Relaxed structures: MgZnO2

One point defect at a time was put into MgZnO2: O vacancy (site 1 of 2); Mg vacancy (site 2 of 2); Zn vacancy (site 1 of 2). The perfect cell has 24 atoms. Its lattice was held, and the atoms relaxed.

MgZnO2 (C222), relaxed in HSE06 (our DFT code):
{"group": "C222", "cell": {"a": 4.539, "b": 13.758, "c": 4.563}, "sites": [["Mg", "2c", 0, 0.5, 0.5], ["Mg", "4g", 0, 0.3333, 0], ["O", "4k", 0.25, 0.25, 0.2466], ["O", "8l", 0.2464, 0.4167, 0.7501], ["Zn", "2a", 0, 0, 0], ["Zn", "4h", 0, 0.1666, 0.5]]}

MgZnO2 (C222), relaxed in vdW-DF3-opt1 (Quantum ESPRESSO):
{"group": "C222", "cell": {"a": 4.524, "b": 13.788, "c": 4.56}, "sites": [["Mg", "2c", 0, 0.5, 0.5], ["Mg", "4g", 0, 0.3333, 0], ["O", "4k", 0.25, 0.25, 0.2468], ["O", "8l", 0.2464, 0.4167, 0.7502], ["Zn", "2a", 0, 0, 0], ["Zn", "4h", 0, 0.1666, 0.5]]}

A neutral O vacancy (site 1 of 2) in MgZnO2 (C222), 24-atom cell, relaxed in HSE06 (our DFT code):
23
Lattice="4.5395 0 4.5632 -4.5395 0 4.5632 2.2697 -6.8792 0" pbc="T T T"
O 1.142 -1.162 1.128
O 1.115 -5.728 1.15
Zn 0.004 -2.292 2.307
Zn 2.354 -4.731 2.434
O -1.134 -5.734 3.421
O 1.133 -3.462 3.438
O -1.152 -1.139 3.433
O 3.375 -1.137 3.417
Zn 2.352 -6.736 4.41
Zn 6.798 -6.873 4.566
Mg -0.015 -4.595 4.569
Mg 4.568 -4.528 4.627
Mg -2.252 -2.313 4.576
Mg 2.244 -2.282 4.553
O 1.121 -5.739 5.693
O -1.162 -3.491 5.738
O 3.383 -3.415 5.699
O 1.11 -1.104 5.656
Zn 2.259 -4.594 6.84
Zn -0.01 -2.282 6.816
Mg -2.242 -0.04 6.785
Mg 2.251 -0.006 6.841
O 1.122 -3.434 7.996

A neutral O vacancy (site 1 of 2) in MgZnO2 (C222), 24-atom cell, relaxed in PBEsol (our DFT code):
23
Lattice="4.5207 0 4.5569 -4.5207 0 4.5569 2.2603 -6.8885 0" pbc="T T T"
O 1.129 -1.163 1.127
O 1.121 -5.734 1.153
Zn 0.006 -2.297 2.304
Zn 2.351 -4.759 2.45
O -1.139 -5.742 3.418
O 1.132 -3.475 3.421
O -1.134 -1.138 3.432
O 3.369 -1.136 3.413
Zn 2.353 -6.725 4.384
Mg 2.231 -2.285 4.544
Zn 6.769 -6.882 4.562
Mg -0.017 -4.602 4.565
Mg 4.542 -4.54 4.614
Mg -2.24 -2.318 4.574
O 1.09 -1.097 5.636
O 1.13 -5.749 5.678
O 3.366 -3.419 5.7
O -1.163 -3.507 5.752
Zn 2.248 -4.601 6.83
Zn -0.012 -2.28 6.803
Mg -2.239 -0.03 6.782
Mg 2.239 -0.008 6.83
O 1.116 -3.435 7.973

A neutral O vacancy (site 1 of 2) in MgZnO2 (C222), 24-atom cell, relaxed in r2SCAN (our DFT code):
23
Lattice="4.5265 0 4.5544 -4.5265 0 4.5544 2.2633 -6.8716 0" pbc="T T T"
O 1.135 -1.162 1.126
O 1.116 -5.72 1.152
Zn 0.005 -2.292 2.305
Zn 2.361 -4.753 2.455
O -1.136 -5.728 3.415
O 1.132 -3.465 3.426
O -1.144 -1.136 3.43
O 3.367 -1.134 3.409
Zn 2.36 -6.703 4.374
Mg 2.233 -2.278 4.542
Zn 6.777 -6.866 4.559
Mg -0.017 -4.591 4.561
Mg 4.553 -4.522 4.621
Mg -2.243 -2.314 4.571
O 1.096 -1.093 5.634
O 1.124 -5.735 5.676
O -1.164 -3.498 5.742
O 3.369 -3.408 5.691
Zn 2.25 -4.589 6.826
Zn -0.011 -2.275 6.798
Mg -2.238 -0.037 6.77
Mg 2.242 -0.008 6.827
O 1.117 -3.427 7.976

A neutral O vacancy (site 1 of 2) in MgZnO2 (C222), 24-atom cell, relaxed in vdW-DF3-opt1 (Quantum ESPRESSO):
23
Lattice="4.5237 0 4.5599 -4.5237 0 4.5599 2.2618 -6.8942 0" pbc="T T T"
O 1.135 -1.166 1.129
O 1.114 -5.739 1.156
Zn 0.005 -2.303 2.309
Zn 2.367 -4.78 2.468
O -1.132 -5.747 3.419
O 1.134 -3.481 3.433
O -1.142 -1.139 3.435
O 3.36 -1.135 3.413
Zn 2.367 -6.715 4.369
Mg 2.231 -2.285 4.546
Zn 6.772 -6.889 4.565
Mg -0.018 -4.606 4.568
Mg 4.547 -4.541 4.623
Mg -2.241 -2.321 4.579
O 1.097 -1.092 5.636
O 1.123 -5.754 5.681
O 3.366 -3.42 5.694
O -1.167 -3.514 5.751
Zn 2.248 -4.604 6.836
Zn -0.013 -2.278 6.801
Mg -2.241 -0.031 6.78
Mg 2.24 -0.01 6.836
O 1.114 -3.435 7.987

A neutral Mg vacancy (site 2 of 2) in MgZnO2 (C222), 24-atom cell, spin-polarized, relaxed in HSE06 (our DFT code):
23
Lattice="4.5395 0 4.5632 -4.5395 0 4.5632 2.2697 -6.8792 0" pbc="T T T"
O 0.942 -1.263 0.925
O 1.095 -5.701 1.163
Zn 2.224 -4.537 2.287
Zn -0.033 -2.271 2.27
Mg -2.27 0 2.294
O -1.071 -5.692 3.421
O 1.131 -3.329 3.42
O -1.199 -1.187 3.421
O 3.155 -5.61 3.619
O 3.654 -1.269 3.619
Mg 0.029 -4.527 4.526
Mg -2.298 -2.352 4.526
Zn -2.256 -6.718 4.568
Mg 4.503 -4.585 4.591
Mg 2.307 -2.294 4.591
Zn -0.014 -0.161 4.568
O 1.328 -5.616 5.488
O -1.135 -3.44 5.696
O 3.405 -3.44 5.724
O 1.175 -1.178 5.726
Zn 2.303 -4.608 6.833
Zn 0.045 -2.343 6.85
O 1.138 -3.55 7.983

A neutral Mg vacancy (site 2 of 2) in MgZnO2 (C222), 24-atom cell, spin-polarized, relaxed in PBEsol (our DFT code):
23
Lattice="4.5207 0 4.5569 -4.5207 0 4.5569 2.2603 -6.8885 0" pbc="T T T"
O 0.972 -1.236 1.02
O 1.109 -5.723 1.134
Zn 2.233 -4.583 2.281
Zn -0.021 -2.275 2.275
O -1.101 -5.73 3.428
O 1.097 -3.407 3.406
O -1.16 -1.158 3.428
O 3.222 -5.64 3.536
O 3.559 -1.248 3.536
Mg 4.52 -4.589 4.544
Mg 2.261 -2.3 4.544
Zn -2.262 -6.831 4.554
Mg 0.001 -4.587 4.569
Mg -2.261 -2.301 4.569
Zn 0.001 -0.058 4.554
O 1.288 -5.653 5.577
O -1.13 -3.444 5.714
O 3.39 -3.444 5.706
O 1.152 -1.165 5.691
Zn 2.282 -4.613 6.832
Zn 0.027 -2.306 6.838
Mg 2.26 0 6.833
O 1.164 -3.481 7.963

A neutral Mg vacancy (site 2 of 2) in MgZnO2 (C222), 24-atom cell, spin-polarized, relaxed in r2SCAN (our DFT code):
23
Lattice="4.5265 0 4.5544 -4.5265 0 4.5544 2.2633 -6.8716 0" pbc="T T T"
O 0.967 -1.235 0.983
O 1.1 -5.704 1.146
Zn 2.232 -4.556 2.278
Zn -0.022 -2.272 2.271
Mg -2.263 0 2.282
O -1.084 -5.702 3.42
O 1.119 -3.368 3.412
O -1.179 -1.17 3.42
O 3.196 -5.627 3.563
O 3.594 -1.244 3.563
Mg 0.015 -4.552 4.542
Mg -2.278 -2.32 4.542
Zn -2.256 -6.768 4.555
Mg 4.506 -4.581 4.562
Mg 2.283 -2.291 4.562
Zn -0.008 -0.104 4.555
O 1.296 -5.636 5.538
O -1.132 -3.436 5.695
O 3.395 -3.436 5.705
O 1.163 -1.167 5.7
Zn 2.285 -4.599 6.825
Zn 0.031 -2.316 6.833
O 1.144 -3.504 7.967

A neutral Zn vacancy (site 1 of 2) in MgZnO2 (C222), 24-atom cell, spin-polarized, relaxed in HSE06 (our DFT code):
23
Lattice="4.5395 0 4.5632 -4.5395 0 4.5632 2.2697 -6.8792 0" pbc="T T T"
O 0.882 -5.592 1.393
O 1.387 -1.287 1.393
Zn 2.249 -4.572 2.337
Zn 0.02 -2.307 2.337
O -0.94 -5.585 3.136
O 3.21 -1.294 3.136
O 3.418 -5.696 3.474
O 1.135 -3.44 3.485
O -1.148 -1.183 3.474
Mg 0.025 -4.622 4.515
Mg 2.244 -2.257 4.515
Mg 4.499 -4.527 4.606
Mg -2.229 -2.352 4.606
Zn 0 0 4.577
O 1.153 -5.685 5.681
O -1.132 -3.579 5.662
O 3.402 -3.3 5.662
O 1.117 -1.194 5.681
Zn 2.28 -4.497 6.78
Zn -0.011 -2.383 6.78
Mg 0.022 -6.717 6.854
Mg 2.248 -0.162 6.854
O 1.135 -3.44 8.014

A neutral Zn vacancy (site 1 of 2) in MgZnO2 (C222), 24-atom cell, spin-polarized, relaxed in PBEsol (our DFT code):
23
Lattice="4.5207 0 4.5569 -4.5207 0 4.5569 2.2603 -6.8885 0" pbc="T T T"
O 0.946 -5.611 1.35
O 1.314 -1.277 1.35
Zn 2.242 -4.587 2.313
Zn 0.019 -2.301 2.313
O -0.989 -5.607 3.185
O 3.25 -1.281 3.185
O 3.395 -5.709 3.459
O 1.13 -3.444 3.455
O -1.135 -1.18 3.459
Mg 0.013 -4.623 4.521
Mg 2.247 -2.266 4.521
Mg 4.496 -4.552 4.589
Mg -2.236 -2.336 4.589
Zn 0 0 4.563
O 1.148 -5.703 5.673
O -1.123 -3.543 5.677
O 3.383 -3.346 5.677
O 1.112 -1.185 5.673
Mg 0.016 -6.766 6.842
Zn 2.27 -4.533 6.794
Zn -0.01 -2.356 6.794
Mg 2.244 -0.122 6.842
O 1.13 -3.444 7.984

A neutral Zn vacancy (site 1 of 2) in MgZnO2 (C222), 24-atom cell, spin-polarized, relaxed in r2SCAN (our DFT code):
23
Lattice="4.5265 0 4.5544 -4.5265 0 4.5544 2.2633 -6.8716 0" pbc="T T T"
O 0.924 -5.597 1.364
O 1.34 -1.274 1.364
Zn 2.246 -4.571 2.321
Zn 0.017 -2.301 2.321
O -0.973 -5.592 3.165
O 3.236 -1.28 3.165
O 3.406 -5.693 3.462
O 1.132 -3.436 3.466
O -1.143 -1.179 3.462
Mg 0.017 -4.612 4.514
Mg 2.247 -2.26 4.514
Mg 4.498 -4.535 4.59
Mg -2.235 -2.337 4.59
Zn 0 0 4.563
O 1.146 -5.685 5.669
O -1.128 -3.547 5.661
O 3.391 -3.325 5.661
O 1.117 -1.187 5.669
Mg 0.018 -6.731 6.839
Zn 2.271 -4.509 6.78
Zn -0.007 -2.363 6.78
Mg 2.245 -0.14 6.839
O 1.132 -3.436 7.992
